Relaxed structures from a DFT study of interstitial W in InSe (R3m)

They can include metastable forms and reference structures, such as a clean host or a free molecule. Learned potentials proposed many of the starting structures, and made any amorphous part.

A periodic cell (In64Se64W, charge +3, atomic moments summing to 2.6 μB), relaxed in r2SCAN+rVV10:
129
Lattice="-16.0767 0 0 -8.0384 -13.9229 0 -8.0384 -4.641 16.8348" pbc="T T T"
In -6.033 -3.488 0.411
In -18.099 -10.452 2.734
In -10.041 -10.451 2.734
In -14.071 -3.474 2.735
In -24.112 -13.924 2.759
In -20.107 -13.924 2.756
In -16.075 -13.936 2.761
In -12.065 -13.931 2.761
In -22.11 -10.454 2.756
In -14.071 -10.441 2.752
In -20.105 -6.957 2.764
In -16.077 -6.969 2.753
In -12.067 -6.969 2.753
In -8.039 -6.959 2.76
In -18.095 -3.486 2.765
In -10.045 -3.486 2.761
In -6.035 -3.487 3.175
Se -20.099 -11.606 4.02
Se -16.088 -11.612 4.002
Se -12.053 -11.608 4.003
Se -8.044 -11.607 4.022
Se -18.098 -8.132 4.003
Se -14.072 -8.127 4.031
Se -10.046 -8.132 4.003
Se -6.034 -8.122 4.018
Se -16.078 -4.639 4.006
Se -12.063 -4.638 4.003
Se -14.071 -1.167 4.023
Se -10.048 -1.167 4.017
Se -2.019 -1.167 4.019
Se -14.069 -14.99 4.131
Se -20.014 -4.694 4.133
Se -8.132 -4.698 4.132
Se -24.12 -13.937 7.125
Se -20.097 -13.939 7.123
Se -22.11 -10.454 7.123
Se -18.128 -10.48 7.087
Se -14.07 -10.477 7.066
Se -10.014 -10.477 7.087
Se -16.096 -6.963 7.065
Se -12.043 -6.963 7.065
Se -14.07 -3.449 7.088
Se -16.072 -13.932 7.188
Se -12.069 -13.933 7.188
Se -20.093 -6.971 7.186
Se -8.049 -6.97 7.188
Se -18.092 -3.5 7.186
Se -10.05 -3.5 7.191
Se -6.033 -3.494 7.17
In -16.1 -9.306 8.264
In -12.042 -9.305 8.266
In -14.069 -5.791 8.267
In -20.113 -16.24 8.413
In -26.109 -12.771 8.409
In -22.107 -12.776 8.392
In -18.11 -12.774 8.41
In -14.07 -12.736 8.418
In -24.112 -9.315 8.41
In -20.106 -9.316 8.409
In -22.109 -5.812 8.443
In -18.055 -5.833 8.411
In -10.086 -5.833 8.416
In -20.104 -2.335 8.445
In -16.067 -2.318 8.41
In -8.037 -2.334 8.446
In -16.149 -9.334 11.046
In -11.987 -9.331 11.047
In -14.068 -5.73 11.047
In -28.147 -16.26 11.232
In -16.065 -16.26 11.233
In -24.103 -16.238 11.197
In -20.111 -16.238 11.2
In -14.068 -12.864 11.236
In -26.106 -12.768 11.197
In -22.108 -12.773 11.184
In -18.105 -12.769 11.198
In -24.111 -9.312 11.197
In -20.102 -9.311 11.196
In -22.106 -5.8 11.231
In -18.167 -5.765 11.229
In -9.969 -5.765 11.233
Se -14.069 -10.286 12.445
Se -15.935 -7.056 12.444
Se -12.202 -7.054 12.447
Se -24.111 -13.93 12.479
Se -20.104 -13.928 12.478
Se -16.099 -13.924 12.505
Se -12.036 -13.923 12.503
Se -22.106 -10.459 12.477
Se -18.061 -10.438 12.47
Se -10.077 -10.438 12.471
Se -20.097 -6.996 12.501
Se -8.038 -6.996 12.502
Se -18.067 -3.479 12.502
Se -14.07 -3.522 12.471
Se -10.069 -3.479 12.504
Se -6.03 -3.493 12.521
W -14.07 -8.13 14.027
Se -28.14 -16.251 15.513
Se -24.106 -16.263 15.515
Se -20.116 -16.267 15.516
Se -16.082 -16.25 15.514
Se -22.111 -12.768 15.523
Se -14.074 -12.8 15.482
Se -26.136 -12.749 15.516
Se -18.087 -12.749 15.515
Se -24.144 -9.292 15.518
Se -20.081 -9.295 15.516
Se -22.112 -5.808 15.515
Se -18.12 -5.793 15.481
Se -10.025 -5.793 15.482
Se -15.932 -9.202 15.6
Se -12.214 -9.208 15.604
Se -14.077 -5.981 15.603
In -30.149 -15.119 16.801
In -26.132 -15.09 16.782
In -22.11 -15.082 16.805
In -18.09 -15.09 16.781
In -16.049 -11.677 16.79
In -12.098 -11.683 16.794
In -24.115 -11.611 16.806
In -20.106 -11.612 16.806
In -22.11 -8.128 16.782
In -18.134 -8.064 16.79
In -10.013 -8.062 16.794
In -24.095 -4.632 16.804
In -20.127 -4.632 16.801
In -16.163 -4.64 16.791
In -11.986 -4.644 16.791

A periodic cell (In24Se24W, charge -2), relaxed in r2SCAN+rVV10:
49
Lattice="-8.0384 2.3205 -8.4174 -2.0096 -8.1217 -8.4174 -10.048 1.1602 8.4174" pbc="T T T"
In -10.16 -5.823 -13.932
Se -10.122 -3.429 -12.84
Se -10.026 -5.879 -10.599
Se -6.015 -5.788 -9.773
Se -8.031 -2.406 -9.664
Se -12.025 -2.432 -9.592
In -8.335 -4.924 -8.662
In -11.563 -4.942 -8.57
In -15.99 -4.647 -8.427
In -6.045 -1.25 -8.4
In -13.999 -1.176 -8.382
In -10.023 -1.248 -8.392
In -8.041 2.304 -8.308
W -9.872 -5.901 -6.592
In -16.002 -4.605 -5.666
In -4.07 -4.575 -5.693
In -14.075 -1.15 -5.609
In -10.126 -1.123 -5.618
In -6.036 -1.127 -5.633
In -11.933 -4.725 -5.411
In -8.147 -4.189 -5.446
Se -10.337 1.241 -4.478
Se -5.958 1.211 -4.455
Se -6.068 -5.646 -4.401
Se -16.087 -2.317 -4.351
Se -14.21 1.143 -4.377
Se -14.091 -5.795 -4.282
Se -12.095 -2.304 -4.304
Se -4.081 -2.308 -4.334
Se -8.062 -1.939 -4.133
Se -9.784 -5.893 -3.959
Se -6.007 -1.22 -1.299
Se -12.026 -4.652 -1.19
Se -8.001 -4.62 -1.222
Se -2 -1.181 -1.18
Se -14.013 -1.112 -1.246
Se -10.008 -1.127 -1.226
Se -16.068 2.294 -1.163
Se -11.95 2.332 -1.194
In -7.936 0.352 -0.217
In -14.11 -3.462 -0.045
In -10.003 -3.425 0.019
In -4.071 0.043 -0.046
In -11.982 0.029 0.072
In -4.314 0.178 2.718
In -10.077 -3.496 2.797
In -12.072 0.001 2.864
In -8.449 -0.093 3.008
Se -10.291 -1.35 4.328

A periodic cell (In24Se24W, charge -1, atomic moments summing to 0.6 μB), relaxed in r2SCAN+rVV10:
49
Lattice="-8.0384 2.3205 -8.4174 -2.0096 -8.1217 -8.4174 -10.048 1.1602 8.4174" pbc="T T T"
In -10.133 -5.82 -14.125
Se -10.041 -3.518 -12.814
Se -12.069 -2.478 -10.247
Se -10.041 -5.809 -9.647
Se -8.145 -2.24 -9.568
Se -6.015 -5.967 -9.537
In -4.03 -4.681 -8.389
In -16.062 -4.571 -8.441
In -8.02 -4.628 -8.445
In -12.004 -4.466 -8.45
In -6.056 -1.154 -8.39
In -13.795 -1.006 -8.262
In -10.244 -1.03 -8.254
In -8.085 -4.663 -5.679
In -16.118 -4.587 -5.675
In -12.056 -4.54 -5.65
In -18.068 -1.226 -5.676
In -4.062 -4.71 -5.594
In -6.106 -1.157 -5.598
In -14.126 -1.187 -5.472
In -10.067 -1.181 -5.492
In -12.116 2.286 -5.474
Se -10.092 -5.818 -4.396
Se -14.078 -5.734 -4.449
Se -6.072 1.205 -4.423
Se -6.109 -5.787 -4.322
Se -8.049 -2.397 -4.319
Se -4.018 -2.312 -4.323
Se -10.031 1.172 -4.252
Se -16.154 -2.367 -4.244
Se -12.08 -2.333 -4.205
Se -14.117 1.135 -4.178
Se -1.853 -1.085 -1.989
Se -6.128 -1.082 -1.86
W -3.948 -2.283 -1.648
Se -12.046 -4.638 -1.245
Se -7.853 -4.538 -1.185
Se -14.081 -1.179 -1.212
Se -9.972 -1.144 -1.199
Se -16.083 2.339 -1.217
Se -12.023 2.344 -1.213
In -0.2 -0.091 -0.103
In -9.976 -3.512 -0.027
In -7.798 -0.051 -0.027
In -12.024 -0.001 0.001
In -4.012 -0.27 0.194
In -12.017 0.024 2.783
In -7.955 -0.036 2.768
Se -9.999 -1.203 3.968

A periodic cell (In24Se24W, charge -1, atomic moments summing to 0.9 μB), relaxed in r2SCAN+rVV10:
49
Lattice="-8.0384 2.3205 -8.4174 -2.0096 -8.1217 -8.4174 -10.048 1.1602 8.4174" pbc="T T T"
In -10.092 -5.818 -14.183
Se -10.051 -3.507 -12.898
Se -11.978 -2.474 -10.15
Se -6.058 -5.846 -9.712
Se -8.16 -2.321 -9.701
Se -10.072 -5.779 -9.631
In -4.04 -4.699 -8.482
In -15.967 -4.557 -8.451
In -12.136 -4.556 -8.455
In -10.28 -1.112 -8.493
In -8.03 -4.627 -8.427
In -13.4 -0.804 -8.18
In -6.132 -1.154 -5.762
In -4.075 -4.723 -5.697
In -16.096 -4.637 -5.657
In -18.042 -1.211 -5.683
In -7.981 -4.723 -5.633
In -12.063 -4.603 -5.646
In -9.998 -1.221 -5.649
In -14.16 -1.255 -5.531
Se -10.087 1.172 -4.481
Se -6.093 1.156 -4.472
Se -10.051 -5.819 -4.399
Se -14.078 -5.793 -4.339
Se -4.209 -2.405 -4.349
Se -12.024 -2.332 -4.309
Se -14.062 1.158 -4.333
Se -7.784 -2.509 -4.197
Se -16.194 -2.413 -4.236
Se -5.984 -5.662 -4.118
W -5.953 -3.396 -2.458
Se -6.152 -0.905 -1.76
Se -7.931 -4.601 -1.432
Se -1.961 -1.126 -1.414
Se -11.987 -4.587 -1.287
Se -14.104 -1.191 -1.282
Se -12.055 2.21 -1.258
Se -15.994 2.379 -1.318
Se -10.1 -1.113 -1.234
In -4.107 -0.168 -0.158
In -12.032 -6.951 -0.116
In -9.898 -3.454 -0.057
In -16.166 0.027 -0.122
In -8.008 -0.028 -0.034
In -12.147 -0.057 0.08
In -4.088 -0.01 2.697
In -8.012 -0.034 2.771
In -12.082 -0.021 2.903
Se -10.034 -1.215 4.045

A periodic cell (In24Se24W, charge -1, atomic moments summing to 0.8 μB), relaxed in r2SCAN+rVV10:
49
Lattice="-8.0384 2.3205 -8.4174 -2.0096 -8.1217 -8.4174 -10.048 1.1602 8.4174" pbc="T T T"
In -9.993 -5.813 -14.11
Se -10.077 -3.545 -12.766
Se -6.012 -5.899 -9.7
Se -8.038 -2.372 -9.659
Se -12.089 -2.342 -9.66
Se -10.036 -5.903 -9.636
In -8.013 -4.739 -8.451
In -16.023 -4.629 -8.461
In -12.002 -4.655 -8.397
In -10.079 -1.169 -8.45
In -6.033 -1.205 -8.391
In -8.036 -4.798 -5.679
In -16.043 -4.71 -5.69
In -3.955 -4.655 -5.701
In -10.145 -1.174 -5.676
In -12.067 -4.694 -5.629
In -6.102 -1.251 -5.606
In -18.104 -1.236 -5.61
In -11.784 2.417 -5.465
In -14.254 -1.255 -5.348
Se -8.16 -2.447 -4.465
Se -5.999 1.13 -4.451
Se -14.061 -5.854 -4.357
Se -3.996 -2.355 -4.442
Se -10.076 -5.853 -4.349
Se -5.936 -5.69 -4.303
Se -12.092 -2.399 -4.341
Se -9.855 1.085 -4.293
Se -16.216 -2.505 -4.222
Se -13.82 1.265 -3.967
Se -6.035 -1.206 -2.123
Se -12 -4.651 -1.298
Se -14.053 -1.192 -1.255
Se -2.059 -1.171 -1.275
Se -11.992 2.308 -1.258
Se -7.971 -4.625 -1.238
Se -9.954 -1.178 -1.206
Se -16.071 2.293 -1.231
In -5.976 -3.074 -0.165
In -4.373 -0.235 -0.205
In -14.059 -3.565 -0.055
In -7.613 -0.253 -0.148
In -9.988 -3.503 0.014
In -11.993 -0.031 -0.036
In -0.052 -0.009 -0.044
W -5.948 -1.178 1.933
In -12.068 -0.017 2.734
In -8.141 -0.177 3.078
Se -10.219 -1.275 4.167

A periodic cell (In24Se24W, charge +1, atomic moments summing to 0.7 μB), relaxed in r2SCAN+rVV10:
49
Lattice="-8.0384 2.3205 -8.4174 -2.0096 -8.1217 -8.4174 -10.048 1.1602 8.4174" pbc="T T T"
In -10.106 -5.812 -14.075
Se -10.041 -3.513 -12.774
Se -12.072 -2.465 -10.211
Se -10.041 -5.818 -9.673
Se -6.02 -5.897 -9.607
Se -8.124 -2.26 -9.579
In -4.021 -4.662 -8.391
In -16.073 -4.608 -8.424
In -12.037 -4.571 -8.44
In -8.035 -4.641 -8.425
In -6.035 -1.159 -8.395
In -13.976 -1.142 -8.334
In -10.171 -1.063 -8.288
In -8.069 -4.65 -5.654
In -16.101 -4.596 -5.653
In -4.041 -4.703 -5.589
In -12.044 -4.566 -5.641
In -18.079 -1.204 -5.646
In -6.075 -1.139 -5.599
In -14.084 -1.175 -5.505
In -10.052 -1.139 -5.503
In -12.064 2.294 -5.513
Se -10.074 -5.816 -4.387
Se -14.06 -5.734 -4.418
Se -6.053 1.196 -4.386
Se -6.089 -5.803 -4.335
Se -8.04 -2.356 -4.331
Se -16.109 -2.334 -4.288
Se -12.055 -2.322 -4.263
Se -3.988 -2.305 -4.285
Se -14.065 1.143 -4.252
Se -10.03 1.184 -4.254
Se -1.857 -1.073 -1.876
Se -6.133 -1.125 -1.76
W -3.97 -2.304 -1.621
Se -12.056 -4.64 -1.26
Se -7.958 -4.596 -1.248
Se -14.089 -1.183 -1.244
Se -10.035 -1.164 -1.23
Se -16.083 2.326 -1.24
Se -12.043 2.328 -1.235
In -0.097 -0.046 -0.053
In -10.021 -3.511 -0.002
In -12.072 -0.011 0.008
In -7.972 -0.039 -0.012
In -3.983 -0.132 0.106
In -11.988 0.042 2.797
In -7.958 -0.024 2.79
Se -9.986 -1.182 4.002

A periodic cell (In24Se24W, charge +3, net moment 3 μB), relaxed in HSE06:
49
Lattice="-8.0384 2.3205 -8.4174 -2.0096 -8.1217 -8.4174 -10.048 1.1602 8.4174" pbc="T T T"
In -10.008 -5.79 -14.085
Se -10.043 -3.464 -12.849
Se -6.052 -5.875 -9.788
Se -10.087 -5.814 -9.763
Se -8.095 -2.327 -9.783
Se -12.209 -2.205 -9.594
In -8.046 -4.664 -8.562
In -16.041 -4.699 -8.468
In -12.11 -4.7 -8.476
In -9.982 -1.127 -8.436
In -14.093 -1.124 -7.996
In -8.058 -4.697 -5.792
In -3.954 -4.689 -5.812
In -6.015 -1.08 -5.827
In -16.064 -4.629 -5.666
In -12.048 -4.621 -5.675
In -10.095 -1.142 -5.596
In -12.062 2.227 -5.619
In -14.076 -1.147 -5.238
Se -14.051 -5.788 -4.396
Se -10.025 -5.791 -4.449
Se -5.994 -5.644 -4.384
Se -7.863 -2.411 -4.432
Se -4.167 -2.413 -4.431
Se -6.002 1.135 -4.422
Se -10.012 1.178 -4.366
Se -16.159 -2.374 -4.297
Se -11.976 -2.377 -4.273
Se -14.075 1.277 -4.256
W -6.002 -3.468 -2.802
Se -12.002 -4.661 -1.354
Se -14.086 -1.187 -1.368
Se -16.059 2.374 -1.357
Se -1.973 -1.162 -1.278
Se -10.119 -1.138 -1.319
Se -12.067 2.261 -1.325
Se -7.863 -4.542 -1.225
Se -6.037 -1.309 -1.237
In -14.069 -3.53 -0.173
In -16.103 0.014 -0.185
In -10.077 -3.426 -0.059
In -8.136 0.001 -0.06
In -12.005 -6.939 -0.03
In -12.151 -0.044 -0.023
In -3.949 0.003 -0.037
In -10.026 -3.486 2.741
In -8.024 0 2.744
In -12.001 0.032 2.793
Se -10.026 -1.169 4.013

A periodic cell (In24Se24W, charge +2, net moment 4 μB), relaxed in HSE06:
49
Lattice="-8.0384 2.3205 -8.4174 -2.0096 -8.1217 -8.4174 -10.048 1.1602 8.4174" pbc="T T T"
In -10.025 -5.825 -14.083
Se -10.055 -3.492 -12.85
Se -6.044 -5.899 -9.801
Se -8.086 -2.349 -9.778
Se -10.088 -5.788 -9.749
Se -12.224 -2.187 -9.612
In -8.015 -4.692 -8.554
In -16.041 -4.68 -8.467
In -12.106 -4.664 -8.474
In -10 -1.108 -8.492
In -14.078 -1.052 -8.019
In -4.008 -4.768 -5.803
In -8.025 -4.743 -5.778
In -6.031 -1.101 -5.831
In -16.058 -4.627 -5.667
In -12.04 -4.616 -5.677
In -10.131 -1.122 -5.665
In -11.97 2.329 -5.627
In -14.072 -1.119 -5.267
Se -7.897 -2.424 -4.464
Se -4.18 -2.442 -4.461
Se -14.044 -5.786 -4.399
Se -10.03 -5.794 -4.444
Se -9.975 1.106 -4.353
Se -5.991 1.123 -4.436
Se -6.006 -5.633 -4.292
Se -16.148 -2.374 -4.301
Se -11.979 -2.364 -4.296
Se -14.028 1.283 -4.286
W -6.068 -3.429 -2.825
Se -14.08 -1.19 -1.351
Se -16.048 2.373 -1.356
Se -12.004 -4.654 -1.333
Se -6.061 -1.269 -1.256
Se -1.939 -1.151 -1.339
Se -10.112 -1.126 -1.278
Se -12.063 2.269 -1.306
Se -7.884 -4.527 -1.197
In -14.097 -3.552 -0.164
In -16.105 0.013 -0.187
In -12.012 -6.949 -0.033
In -10.083 -3.419 -0.031
In -3.962 -0.059 -0.022
In -12.149 -0.038 0.001
In -8.101 0.024 -0.04
In -10.037 -3.493 2.764
In -12.02 0.016 2.816
In -8.005 -0.014 2.761
Se -10.031 -1.172 4.03

A periodic cell (In24Se24W, charge +1, net moment 1 μB), relaxed in HSE06:
49
Lattice="-8.0384 2.3205 -8.4174 -2.0096 -8.1217 -8.4174 -10.048 1.1602 8.4174" pbc="T T T"
In -10.026 -5.802 -14.106
Se -10.007 -3.483 -12.854
Se -12.027 -2.309 -9.91
Se -10.076 -5.802 -9.69
Se -6.036 -5.828 -9.736
Se -8.111 -2.314 -9.705
In -16.044 -4.601 -8.502
In -12.123 -4.615 -8.507
In -8.033 -4.645 -8.498
In -10.11 -1.142 -8.401
In -14.082 -1.166 -8.244
In -8.004 -4.73 -5.724
In -3.993 -4.69 -5.706
In -16.059 -4.622 -5.699
In -12.06 -4.616 -5.707
In -6.051 -1.14 -5.742
In -9.978 -1.167 -5.559
In -14.021 -1.156 -5.448
Se -10.056 -5.828 -4.49
Se -14.054 -5.768 -4.395
Se -16.084 -2.34 -4.362
Se -10.018 1.191 -4.38
Se -6.003 1.155 -4.447
Se -7.832 -2.502 -4.309
Se -11.999 -2.362 -4.324
Se -4.178 -2.416 -4.337
Se -14.061 1.207 -4.333
Se -5.987 -5.634 -4.245
W -6.026 -3.397 -2.495
Se -8.145 -4.688 -1.581
Se -5.997 -1.036 -1.521
Se -12.033 -4.634 -1.29
Se -14.081 -1.179 -1.29
Se -10.115 -1.138 -1.268
Se -1.998 -1.149 -1.259
Se -12.079 2.248 -1.292
Se -16.059 2.335 -1.308
In -14.081 -3.513 -0.071
In -9.997 -3.472 -0.074
In -16.118 -0.002 -0.101
In -8.047 -0.043 -0.083
In -12.032 -6.954 -0.043
In -12.132 -0.033 0.048
In -4.017 -0.008 -0.014
In -10.008 -3.491 2.723
In -8.028 -0.043 2.714
In -4.002 0.028 2.823
In -12.066 0.002 2.871
Se -10.027 -1.184 4.019

A periodic cell (In24Se24W), relaxed in HSE06:
49
Lattice="-8.0384 2.3205 -8.4174 -2.0096 -8.1217 -8.4174 -10.048 1.1602 8.4174" pbc="T T T"
In -10.136 -5.812 -14.122
Se -10.028 -3.52 -12.831
Se -12.04 -2.475 -10.253
Se -10.047 -5.816 -9.647
Se -8.159 -2.258 -9.558
Se -6.017 -5.983 -9.522
In -12.038 -4.516 -8.473
In -4.037 -4.681 -8.386
In -16.063 -4.563 -8.436
In -8.022 -4.647 -8.44
In -6.069 -1.171 -8.39
In -10.236 -1.041 -8.264
In -13.824 -1.032 -8.226
In -16.099 -4.596 -5.672
In -8.07 -4.647 -5.678
In -12.05 -4.548 -5.67
In -18.064 -1.21 -5.67
In -4.04 -4.697 -5.594
In -6.095 -1.138 -5.601
In -10.05 -1.147 -5.493
In -12.086 2.299 -5.461
In -14.114 -1.171 -5.448
Se -6.076 1.22 -4.451
Se -10.083 -5.815 -4.439
Se -14.056 -5.726 -4.442
Se -6.091 -5.774 -4.344
Se -16.141 -2.363 -4.275
Se -8.043 -2.376 -4.342
Se -12.056 -2.334 -4.254
Se -4.01 -2.302 -4.331
Se -10.018 1.185 -4.256
Se -14.103 1.165 -4.212
Se -1.872 -1.098 -1.888
Se -6.123 -1.07 -1.844
W -4 -2.319 -1.61
Se -12.05 -4.639 -1.236
Se -7.844 -4.532 -1.18
Se -14.097 -1.185 -1.209
Se -10.021 -1.164 -1.189
Se -16.071 2.327 -1.207
Se -12.046 2.323 -1.208
In -7.892 -0.064 -0.052
In -0.136 -0.071 -0.096
In -9.975 -3.531 -0.018
In -12.068 -0.015 0.023
In -4.032 -0.28 0.192
In -12.003 0.043 2.806
In -7.948 -0.026 2.75
Se -9.982 -1.183 3.954

A periodic cell (In24Se24W, charge -1, net moment 1 μB), relaxed in HSE06:
49
Lattice="-8.0384 2.3205 -8.4174 -2.0096 -8.1217 -8.4174 -10.048 1.1602 8.4174" pbc="T T T"
In -10.043 -5.683 -14.111
Se -10.031 -3.36 -12.878
Se -11.869 -2.439 -9.866
Se -6.086 -5.84 -9.675
Se -8.02 -2.321 -9.707
Se -10.038 -6.043 -9.586
In -13.916 -1.414 -8.697
In -16.073 -4.495 -8.614
In -11.938 -4.74 -8.522
In -8.164 -4.706 -8.502
In -4.099 -4.636 -8.471
In -10.032 -1.164 -8.478
W -16.082 -2.014 -7.138
In -12.108 -4.465 -5.768
In -4.024 -4.559 -5.695
In -16.12 -4.455 -5.65
In -8.055 -4.533 -5.728
In -10.067 -1.058 -5.692
In -6.04 -1.1 -5.689
In -14.184 -0.923 -5.493
Se -14.106 -5.679 -4.509
Se -6.025 1.236 -4.471
Se -6.034 -5.692 -4.434
Se -10.1 -5.626 -4.439
Se -4.049 -2.257 -4.41
Se -12.089 -2.18 -4.442
Se -8.056 -2.222 -4.434
Se -10.015 1.248 -4.412
Se -16.093 -2.288 -4.153
Se -14.034 1.351 -4.226
Se -8.052 -4.655 -1.671
Se -12.27 -4.731 -1.433
Se -2.08 -1.159 -1.286
Se -14.065 -1.142 -1.28
Se -16.098 2.34 -1.273
Se -6.03 -1.268 -1.223
Se -10.048 -1.227 -1.216
Se -12.063 2.291 -1.24
In -10.199 -3.698 -0.29
In -0.066 -0.014 -0.051
In -16.08 0.004 -0.04
In -12.018 -0.044 0.002
In -4.105 -0.04 0.019
In -8.033 -1.481 0.579
In -12.074 0.067 2.773
In -4.03 0.076 2.799
In -8.058 0.165 2.788
In -9.956 -3.249 2.903
Se -10.118 -0.982 4.176

A periodic cell (In24Se24W, charge -2), relaxed in HSE06:
49
Lattice="-8.0384 2.3205 -8.4174 -2.0096 -8.1217 -8.4174 -10.048 1.1602 8.4174" pbc="T T T"
In -10.013 -5.678 -14.126
Se -10.06 -3.387 -12.842
Se -11.848 -2.448 -9.887
Se -6.092 -5.839 -9.659
Se -8.015 -2.316 -9.689
Se -10.033 -6.044 -9.577
In -16.03 -4.427 -8.593
In -13.888 -1.478 -8.634
In -11.946 -4.739 -8.528
In -8.169 -4.704 -8.487
In -4.087 -4.647 -8.473
In -10.041 -1.168 -8.476
W -16.093 -1.982 -7.157
In -12.155 -4.455 -5.773
In -4.018 -4.572 -5.694
In -8.081 -4.539 -5.712
In -16.157 -4.349 -5.695
In -10.079 -1.064 -5.688
In -6.038 -1.077 -5.69
In -14.192 -0.956 -5.505
Se -14.155 -5.666 -4.53
Se -6.015 1.244 -4.466
Se -6.043 -5.69 -4.437
Se -10.13 -5.627 -4.443
Se -4.048 -2.259 -4.432
Se -12.081 -2.186 -4.42
Se -8.054 -2.216 -4.44
Se -10.005 1.252 -4.433
Se -14.035 1.345 -4.241
Se -16.077 -2.252 -4.085
Se -8.052 -4.613 -1.68
Se -12.283 -4.733 -1.463
Se -2.06 -1.157 -1.273
Se -14.063 -1.146 -1.266
Se -12.06 2.291 -1.255
Se -16.059 2.351 -1.279
Se -5.993 -1.309 -1.213
Se -10.07 -1.247 -1.224
In -10.223 -3.729 -0.245
In -4.104 -0.052 0.02
In -16.07 0.028 -0.042
In -12 -0.035 -0.006
In -8.034 -1.533 0.567
In -12.065 0.083 2.765
In -4.036 0.072 2.799
In -8.067 0.16 2.755
In -9.969 -3.31 2.909
Se -10.127 -0.997 4.158
In -10.072 1.158 8.352

A periodic cell (In24Se24W, charge -3, net moment 1 μB), relaxed in HSE06:
49
Lattice="-8.0384 2.3205 -8.4174 -2.0096 -8.1217 -8.4174 -10.048 1.1602 8.4174" pbc="T T T"
In -10.029 -5.701 -14.094
Se -10.022 -3.398 -12.859
Se -11.803 -2.394 -9.915
Se -10.012 -5.997 -9.583
Se -6.094 -5.859 -9.602
Se -8.048 -2.263 -9.587
In -13.912 -1.408 -8.794
In -15.908 -4.482 -8.656
In -11.94 -4.689 -8.567
In -8.155 -4.679 -8.459
In -4.091 -4.634 -8.46
In -10.066 -1.122 -8.395
W -16.143 -2.048 -7.455
In -12.175 -4.494 -5.801
In -8.075 -4.555 -5.691
In -3.992 -4.608 -5.69
In -6.023 -1.036 -5.675
In -10.162 -1.079 -5.623
In -16.212 -4.018 -5.485
In -17.747 -1.179 -5.393
In -14.508 -1.225 -5.361
Se -14.193 -5.636 -4.563
Se -6.039 -5.751 -4.463
Se -10.147 -5.709 -4.526
Se -4.022 -2.265 -4.468
Se -8.059 -2.209 -4.455
Se -12.155 -2.256 -4.418
Se -10.028 1.246 -4.398
Se -6.007 1.275 -4.442
Se -14.105 1.227 -4.276
Se -16.129 -2.259 -3.431
Se -8.158 -4.606 -1.81
Se -12.33 -4.73 -1.483
Se -10.051 -1.1 -1.362
Se -11.982 2.28 -1.377
Se -5.946 -1.23 -1.342
Se -16.03 2.358 -1.273
Se -13.991 -1.101 -1.181
Se -2.019 -1.138 -1.236
In -10.271 -3.562 -0.423
In -12.029 -6.93 -0.041
In -4.092 -0.072 0.038
In -11.924 0.033 0.012
In -16.046 0.054 -0.019
In -8.007 -1.55 0.424
In -8.064 0.06 2.685
In -4.097 -0.032 2.812
In -12.013 0.093 2.777
Se -10.084 -1.061 4.115

A periodic cell (In24Se24W, charge +2, net moment 2 μB), relaxed in HSE06:
49
Lattice="-8.0384 2.3205 -8.4174 -2.0096 -8.1217 -8.4174 -10.048 1.1602 8.4174" pbc="T T T"
In -10.015 -5.791 -14.1
Se -10.009 -3.476 -12.844
Se -11.988 -2.349 -9.857
Se -10.075 -5.807 -9.7
Se -6.038 -5.836 -9.741
Se -8.086 -2.322 -9.725
In -16.047 -4.655 -8.497
In -12.12 -4.668 -8.478
In -8.037 -4.651 -8.503
In -10.038 -1.161 -8.402
In -14.04 -1.148 -8.254
In -6.004 -1.099 -5.759
In -8.027 -4.689 -5.73
In -3.973 -4.678 -5.719
In -16.049 -4.627 -5.7
In -12.058 -4.631 -5.681
In -10.047 -1.172 -5.558
In -12.058 2.296 -5.596
In -14.038 -1.146 -5.455
Se -10.04 -5.809 -4.46
Se -14.058 -5.783 -4.386
Se -7.844 -2.417 -4.36
Se -16.082 -2.338 -4.383
Se -10.013 1.18 -4.376
Se -5.991 1.174 -4.438
Se -5.997 -5.653 -4.296
Se -12.025 -2.362 -4.314
Se -4.173 -2.413 -4.339
Se -14.069 1.207 -4.32
W -6.025 -3.444 -2.535
Se -8.097 -4.666 -1.486
Se -6.039 -1.032 -1.498
Se -12.041 -4.644 -1.302
Se -14.088 -1.181 -1.313
Se -10.122 -1.135 -1.283
Se -12.073 2.242 -1.304
Se -16.071 2.341 -1.33
Se -2.018 -1.17 -1.23
In -14.08 -3.506 -0.081
In -10.039 -3.451 -0.068
In -16.103 0.008 -0.116
In -8.089 -0.028 -0.061
In -12.03 -6.952 -0.036
In -12.146 -0.044 0.031
In -4.024 0.007 -0.022
In -10.018 -3.484 2.724
In -8.03 -0.019 2.733
In -12.042 0.005 2.852
Se -10.024 -1.181 4.024

A periodic cell (In24Se24W, charge -2, net moment 2 μB), relaxed in HSE06:
49
Lattice="-8.0384 2.3205 -8.4174 -2.0096 -8.1217 -8.4174 -10.048 1.1602 8.4174" pbc="T T T"
In -10.028 -5.69 -14.1
Se -10.006 -3.379 -12.872
Se -11.836 -2.399 -9.896
Se -10.061 -6.001 -9.576
Se -6.094 -5.842 -9.624
Se -8.041 -2.299 -9.641
In -16.085 -4.52 -8.639
In -11.966 -4.683 -8.526
In -8.178 -4.698 -8.474
In -4.093 -4.63 -8.458
In -10.053 -1.14 -8.428
W -16.081 -2.014 -7.368
In -12.12 -4.485 -5.762
In -8.054 -4.553 -5.707
In -3.989 -4.589 -5.688
In -6.021 -1.058 -5.672
In -16.11 -4.189 -5.559
In -10.117 -1.077 -5.647
In -17.801 -1.097 -5.439
In -14.376 -1.119 -5.404
Se -14.135 -5.669 -4.533
Se -10.106 -5.69 -4.482
Se -6.022 -5.741 -4.464
Se -5.988 1.276 -4.477
Se -4.029 -2.265 -4.437
Se -12.116 -2.226 -4.409
Se -8.048 -2.219 -4.445
Se -10.011 1.242 -4.404
Se -14.07 1.269 -4.25
Se -16.11 -2.304 -3.649
Se -8.073 -4.672 -1.754
Se -12.302 -4.724 -1.458
Se -6.001 -1.176 -1.341
Se -2.064 -1.152 -1.266
Se -10.069 -1.143 -1.313
Se -16.116 2.329 -1.296
Se -12.055 2.309 -1.273
Se -14.043 -1.117 -1.225
In -10.223 -3.616 -0.382
In -5.87 -3.642 -0.392
In -4.108 -0.053 0.027
In -16.078 0.024 -0.016
In -11.983 0.001 0.007
In -0.047 0.013 -0.043
In -8.027 -1.501 0.465
In -8.048 0.091 2.728
In -4.065 -0.007 2.805
In -12.034 0.065 2.774
Se -10.088 -1.043 4.131
